Relaxed structures: LiGaS2

In LiGaS2, every Ga atom was replaced by Al, Sc or In. Each began in the structure of LiGaS2, and the atoms and the lattice relaxed within its symmetry.

LiAlS2 (R3m), relaxed in PBE (VASP):
{"group": "R3m", "cell": {"a": 3.788, "c": 19.451}, "sites": [["Al", "3a", 0, 0, 0.9891], ["Li", "3a", 0, 0, 0.509], ["S", "3a", 0, 0, 0.3727], ["S", "3a", 0, 0, 0.8793]]}

LiScS2 (R3m), relaxed in PBE (VASP):
{"group": "R3m", "cell": {"a": 4.097, "c": 19.306}, "sites": [["Li", "3a", 0, 0, 0.5091], ["S", "3a", 0, 0, 0.3728], ["S", "3a", 0, 0, 0.8742], ["Sc", "3a", 0, 0, 0.9939]]}

LiInS2 (R3m), relaxed in PBE (VASP):
{"group": "R3m", "cell": {"a": 4.025, "c": 20.05}, "sites": [["In", "3a", 0, 0, 0.9894], ["Li", "3a", 0, 0, 0.5104], ["S", "3a", 0, 0, 0.3789], ["S", "3a", 0, 0, 0.8713]]}

LiAlS2 (R3m), held on the lattice of LiGaS2, relaxed in PBE (VASP):
{"group": "R3m", "cell": {"a": 3.824, "c": 19.449}, "sites": [["Al", "3a", 0, 0, 0.9891], ["Li", "3a", 0, 0, 0.5097], ["S", "3a", 0, 0, 0.3721], ["S", "3a", 0, 0, 0.8791]]}
